Relaxed structures: RbLaSe2

In RbLaSe2, every Rb atom was replaced by Na or K. Each began in the structure of RbLaSe2, and the atoms and the lattice relaxed within its symmetry.

RbLaSe2 (R-3m), relaxed in MS2 (GPAW):
{"group": "R-3m", "cell": {"a": 4.45, "c": 23.825}, "sites": [["La", "3b", 0, 0, 0.5], ["Rb", "3a", 0, 0, 0], ["Se", "6c", 0, 0, 0.2341]]}

RbLaSe2 (R-3m), relaxed in WC (SIESTA):
{"group": "R-3m", "cell": {"a": 4.419, "c": 23.601}, "sites": [["La", "3b", 0, 0, 0.5], ["Rb", "3a", 0, 0, 0], ["Se", "6c", 0, 0, 0.2349]]}

NaLaSe2 (R-3m), relaxed in MS2 (GPAW):
{"group": "R-3m", "cell": {"a": 4.351, "c": 20.633}, "sites": [["La", "3b", 0, 0, 0.5], ["Na", "3a", 0, 0, 0], ["Se", "6c", 0, 0, 0.2468]]}

NaLaSe2 (R-3m), relaxed in WC (SIESTA):
{"group": "R-3m", "cell": {"a": 4.337, "c": 20.595}, "sites": [["La", "3b", 0, 0, 0.5], ["Na", "3a", 0, 0, 0], ["Se", "6c", 0, 0, 0.2467]]}

KLaSe2 (R-3m), relaxed in MS2 (GPAW):
{"group": "R-3m", "cell": {"a": 4.419, "c": 22.785}, "sites": [["K", "3a", 0, 0, 0], ["La", "3b", 0, 0, 0.5], ["Se", "6c", 0, 0, 0.2378]]}

KLaSe2 (R-3m), relaxed in WC (SIESTA):
{"group": "R-3m", "cell": {"a": 4.391, "c": 22.691}, "sites": [["K", "3a", 0, 0, 0], ["La", "3b", 0, 0, 0.5], ["Se", "6c", 0, 0, 0.2382]]}

KLaSe2 (R-3m), held on the lattice of RbLaSe2, relaxed in PBEsol (VASP):
{"group": "R-3m", "cell": {"a": 4.411, "c": 23.524}, "sites": [["K", "3a", 0, 0, 0], ["La", "3b", 0, 0, 0.5], ["Se", "6c", 0, 0, 0.2357]]}

KLaSe2 (R-3m), held on the lattice of RbLaSe2, relaxed in MS2 (GPAW):
{"group": "R-3m", "cell": {"a": 4.45, "c": 23.825}, "sites": [["K", "3a", 0, 0, 0], ["La", "3b", 0, 0, 0.5], ["Se", "6c", 0, 0, 0.2357]]}

KLaSe2 (R-3m), held on the lattice of RbLaSe2, relaxed in WC (SIESTA):
{"group": "R-3m", "cell": {"a": 4.419, "c": 23.603}, "sites": [["K", "3a", 0, 0, 0], ["La", "3b", 0, 0, 0.5], ["Se", "6c", 0, 0, 0.2362]]}
